Relaxed structures from a DFT study of W on Mo's site in MoS2 (P63/mmc)

They can include metastable forms and reference structures, such as a clean host or a free molecule. Learned potentials proposed many of the starting structures, and made any amorphous part.

A periodic cell (Mo17S36W), relaxed in r2SCAN+rVV10:
54
Lattice="9.5196 0 0 4.7598 8.2442 0 0 0 12.4361" pbc="T T T"
S 1.586 0.916 1.54
S 4.761 0.918 1.539
S 7.936 0.918 1.541
S 3.174 3.665 1.54
S 6.347 3.666 1.54
S 9.52 3.667 1.54
S 4.761 6.412 1.539
S 7.933 6.412 1.543
S 11.108 6.413 1.54
Mo 3.173 1.83 3.094
Mo 6.34 1.83 3.094
W 9.516 1.83 3.095
Mo 4.756 4.576 3.093
Mo 7.925 4.576 3.095
Mo 11.106 4.578 3.094
Mo 6.341 7.321 3.095
Mo 9.516 7.324 3.094
Mo 12.69 7.321 3.094
S 4.761 0.917 4.648
S 7.935 0.916 4.648
S 3.177 3.665 4.647
S 6.344 3.665 4.648
S 9.522 3.664 4.65
S 4.761 6.408 4.648
S 7.934 6.413 4.647
S 11.108 6.413 4.648
S 1.59 0.915 4.651
S 3.173 1.832 7.76
S 6.345 1.832 7.76
S 9.519 1.831 7.759
S 4.759 4.579 7.761
S 7.931 4.58 7.76
S 11.107 4.58 7.76
S 6.346 7.327 7.76
S 9.519 7.328 7.76
S 12.693 7.327 7.76
Mo 1.591 0.919 9.312
Mo 4.764 0.919 9.313
Mo 7.938 0.919 9.312
Mo 3.178 3.667 9.313
Mo 6.351 3.667 9.313
Mo 9.524 3.667 9.312
Mo 4.764 6.415 9.313
Mo 7.938 6.415 9.313
Mo 11.111 6.416 9.313
S 3.172 1.83 10.866
S 6.347 1.83 10.866
S 9.52 1.831 10.864
S 4.76 4.579 10.866
S 7.933 4.578 10.865
S 11.105 4.578 10.866
S 6.346 7.327 10.865
S 9.52 7.326 10.866
S 12.693 7.327 10.865

A periodic cell (Mo37S76W), relaxed in r2SCAN+rVV10:
114
Lattice="-11.1062 -8.2442 0 1.5866 -13.7404 0 -3.1732 -5.4962 12.4361" pbc="T T T"
S -7.938 -21.068 1.553
S -9.521 -18.327 1.553
S -6.344 -18.319 1.551
S -7.934 -15.577 1.552
S -4.759 -15.572 1.552
S -1.586 -15.572 1.552
S -9.52 -12.828 1.552
S -6.348 -12.826 1.552
S -3.173 -12.824 1.552
S 0.002 -12.823 1.553
S -11.107 -10.081 1.551
S -7.937 -10.077 1.552
S -4.764 -10.077 1.552
S -1.591 -10.076 1.551
S -6.35 -7.328 1.552
S -3.176 -7.328 1.552
S -0.001 -7.332 1.552
S -4.76 -4.58 1.552
S -1.588 -4.583 1.552
W -9.519 -20.153 3.109
Mo -6.347 -20.147 3.109
Mo -7.93 -17.407 3.109
Mo -4.758 -17.402 3.108
Mo -9.519 -14.659 3.108
Mo -6.347 -14.657 3.108
Mo -3.171 -14.654 3.108
Mo 0.004 -14.658 3.109
Mo -11.106 -11.911 3.108
Mo -7.934 -11.908 3.108
Mo -4.76 -11.908 3.108
Mo -1.588 -11.903 3.108
Mo -9.523 -9.163 3.109
Mo -6.349 -9.159 3.108
Mo -3.176 -9.159 3.108
Mo -0.004 -9.162 3.109
Mo -4.762 -6.412 3.108
Mo -1.587 -6.413 3.108
Mo -3.172 -3.663 3.108
S -7.938 -21.068 4.665
S -9.521 -18.327 4.665
S -6.344 -18.319 4.666
S -3.173 -18.321 4.664
S -11.108 -15.576 4.665
S -7.933 -15.576 4.665
S -4.759 -15.572 4.664
S -1.586 -15.573 4.664
S -9.52 -12.828 4.664
S -6.348 -12.826 4.664
S -3.173 -12.824 4.664
S 0.002 -12.824 4.665
S -11.108 -10.082 4.666
S -7.937 -10.077 4.665
S -4.764 -10.077 4.664
S -1.592 -10.076 4.666
S -6.35 -7.328 4.665
S -3.176 -7.329 4.664
S -1.588 -4.583 4.664
S -11.105 -22.899 7.771
S -9.519 -20.151 7.771
S -6.345 -20.151 7.77
S -11.105 -17.403 7.771
S -7.932 -17.403 7.771
S -4.759 -17.403 7.771
S -1.585 -17.403 7.771
S -12.692 -14.655 7.771
S -9.518 -14.655 7.771
S -6.345 -14.655 7.771
S -3.172 -14.655 7.771
S -11.105 -11.907 7.771
S -7.932 -11.907 7.77
S -4.759 -11.907 7.771
S -1.585 -11.907 7.771
S -9.519 -9.159 7.771
S -6.345 -9.159 7.77
S -3.172 -9.159 7.77
S -4.759 -6.411 7.77
Mo -9.519 -23.817 9.327
Mo -11.106 -21.069 9.327
Mo -7.933 -21.069 9.327
Mo -12.693 -18.321 9.327
Mo -9.52 -18.321 9.327
Mo -6.346 -18.321 9.327
Mo -3.173 -18.321 9.327
Mo -11.106 -15.573 9.327
Mo -7.933 -15.573 9.327
Mo -4.76 -15.573 9.327
Mo -1.587 -15.573 9.327
Mo -12.693 -12.825 9.327
Mo -9.519 -12.825 9.327
Mo -6.346 -12.825 9.327
Mo -3.173 -12.825 9.327
Mo -7.933 -10.077 9.327
Mo -4.76 -10.077 9.327
Mo -6.346 -7.329 9.327
Mo -3.173 -7.329 9.327
S -11.105 -22.9 10.883
S -7.932 -22.899 10.883
S -12.692 -20.151 10.884
S -9.518 -20.151 10.883
S -6.345 -20.152 10.883
S -11.105 -17.403 10.883
S -7.932 -17.403 10.883
S -4.759 -17.403 10.883
S -1.585 -17.403 10.883
S -12.692 -14.655 10.883
S -9.518 -14.655 10.883
S -6.345 -14.655 10.883
S -3.172 -14.655 10.883
S -11.105 -11.907 10.883
S -7.932 -11.907 10.883
S -4.759 -11.907 10.884
S -6.345 -9.159 10.883
S -3.172 -9.159 10.883
S -4.759 -6.411 10.883

A periodic cell (Mo17S36W), relaxed in HSE06:
54
Lattice="9.5196 0 0 4.7598 8.2442 0 0 0 12.4361" pbc="T T T"
S 1.585 0.915 1.559
S 4.76 0.917 1.558
S 7.934 0.917 1.56
S 3.173 3.664 1.558
S 6.346 3.665 1.558
S 9.518 3.665 1.559
S 4.76 6.411 1.558
S 7.931 6.411 1.562
S 11.107 6.412 1.559
Mo 3.173 1.83 3.094
Mo 6.34 1.83 3.094
W 9.516 1.83 3.095
Mo 4.756 4.576 3.093
Mo 7.925 4.576 3.095
Mo 11.106 4.578 3.094
Mo 6.34 7.321 3.095
Mo 9.516 7.324 3.094
Mo 12.69 7.321 3.094
S 1.589 0.914 4.632
S 4.76 0.916 4.629
S 7.933 0.915 4.629
S 3.175 3.664 4.628
S 6.342 3.664 4.629
S 9.52 3.663 4.631
S 4.759 6.407 4.629
S 7.933 6.411 4.628
S 11.107 6.411 4.629
S 3.175 1.833 7.779
S 6.347 1.833 7.779
S 9.521 1.832 7.778
S 4.761 4.58 7.779
S 7.933 4.581 7.779
S 11.108 4.581 7.779
S 6.347 7.328 7.779
S 9.521 7.329 7.779
S 12.694 7.328 7.779
Mo 1.591 0.919 9.312
Mo 4.764 0.919 9.313
Mo 7.938 0.919 9.312
Mo 3.178 3.667 9.313
Mo 6.351 3.668 9.313
Mo 9.524 3.667 9.312
Mo 4.764 6.415 9.313
Mo 7.938 6.416 9.313
Mo 11.111 6.416 9.313
S 3.174 1.831 10.847
S 6.348 1.831 10.847
S 9.521 1.832 10.845
S 4.761 4.58 10.848
S 7.935 4.58 10.847
S 11.107 4.58 10.847
S 6.348 7.329 10.847
S 9.521 7.328 10.847
S 12.694 7.329 10.847

A periodic cell (Mo17S36W), relaxed in DD-RSH-CAM:
54
Lattice="9.5196 0 0 4.7598 8.2442 0 0 0 12.4361" pbc="T T T"
S 1.585 0.915 1.56
S 4.76 0.917 1.559
S 7.935 0.917 1.56
S 3.173 3.664 1.559
S 6.346 3.665 1.559
S 9.518 3.666 1.559
S 4.76 6.411 1.559
S 7.931 6.411 1.562
S 11.107 6.412 1.559
Mo 3.172 1.83 3.094
Mo 6.34 1.83 3.094
W 9.516 1.829 3.095
Mo 4.756 4.576 3.093
Mo 7.925 4.576 3.095
Mo 11.106 4.578 3.094
Mo 6.34 7.321 3.095
Mo 9.516 7.324 3.094
Mo 12.69 7.32 3.094
S 1.589 0.914 4.631
S 4.76 0.916 4.628
S 7.934 0.915 4.629
S 3.176 3.664 4.628
S 6.343 3.664 4.629
S 9.52 3.663 4.63
S 4.759 6.407 4.629
S 7.933 6.412 4.628
S 11.107 6.412 4.628
S 3.175 1.833 7.779
S 6.347 1.833 7.779
S 9.52 1.832 7.778
S 4.761 4.58 7.78
S 7.933 4.58 7.779
S 11.108 4.58 7.779
S 6.347 7.328 7.779
S 9.52 7.329 7.779
S 12.694 7.328 7.779
Mo 1.591 0.919 9.312
Mo 4.765 0.919 9.313
Mo 7.938 0.92 9.312
Mo 3.178 3.668 9.313
Mo 6.351 3.668 9.313
Mo 9.524 3.668 9.312
Mo 4.765 6.415 9.313
Mo 7.938 6.416 9.313
Mo 11.111 6.416 9.313
S 3.174 1.831 10.846
S 6.348 1.831 10.846
S 9.521 1.832 10.845
S 4.761 4.58 10.847
S 7.935 4.579 10.846
S 11.107 4.58 10.846
S 6.348 7.328 10.846
S 9.521 7.327 10.847
S 12.694 7.328 10.846
